Tetragonal Y6Ir4AgAu from first principles

This crystal was derived from Y3Ru2Au (P4/mmm) by replacing Ru by Cu, then replacing 50% of the Au by Ag in an ordered pattern, then replacing Cu by Ir.

How was it computed?
We optimised the atoms and lattice with plane-wave PBEsol in our DFT code, keeping the symmetry. For comparison we relaxed it with the hybrid HSE06 (our DFT code), the machine-learned potential MACE-MPA-0 and r2SCAN (our DFT code).

Computing times, on virtual CPUs of a shared AMD EPYC server
Method | k-points | One run
PBEsol (our DFT code) | 7×7×7 | 53 s on 1 CPU
r2SCAN (our DFT code) | 7×7×7 | 49 s on 1 CPU
HSEsol (our DFT code) | 7×7×7 | 56 s on 16 CPUs
HSE06 (our DFT code) | 7×7×7 | 79 s on 16 CPUs
MACE-MPA-0 | n/a | under 1 s on 1 CPU
One run is the wall time to compute the 12-atom cell from scratch, at fixed geometry with those k-points, plus any analysis of its bands, orbitals and charges, which differs between methods.

PBEsol: This metal's shear constants change too much with the k-mesh or smearing to give. HSE06 tends to make a metal's bands too wide and its moments too large, so a GGA is often nearer to measurement. The density of states is a broadened average over interpolated bands, and can be 20% or more from the value at the Fermi level itself.

Where are the atoms?
data_Y6Ir4AgAu
_symmetry_space_group_name_H-M 'I4/mmm'
_symmetry_Int_Tables_number 139
_cell_length_a 4.807
_cell_length_b 4.807
_cell_length_c 21.292
_cell_angle_alpha 90
_cell_angle_beta 90
_cell_angle_gamma 90
loop_
_atom_site_label
_atom_site_fract_x
_atom_site_fract_y
_atom_site_fract_z
Y1 0 0.5 0.25
Y2 0 0.5 0.0919
Ir1 0 0 0.332
Ir2 0 0 0.1698
Ag1 0 0 0.5
Au1 0 0 0

What does the calculation predict?
Property | PBEsol | HSE06 | MACE-MPA-0 | r2SCAN
Formation energy (eV/atom) | −0.724 | −0.839 | −0.750 | −0.824
Volume per atom (Å³) | 20.50 | 21.04 | 21.52 | 21.10
Bulk modulus (GPa) | 114 | n/a | 101 | n/a
Density of states within 0.4 eV of E_F (states/eV per atom) | 0.58 | 0.46 | n/a | 0.54
Highest phonon at Γ (cm⁻¹) | 200 | n/a | 179 | 196

It has no band gap in PBEsol, and the states at the Fermi level are mainly Y d and Ir d. It has none in HSEsol or HSE06 either. GAM in the program VASP disagrees on the formation energy, giving −0.489 eV/atom.

What is known of its stability?
At 0 K, PBEsol finds no imaginary vibration at the zone centre.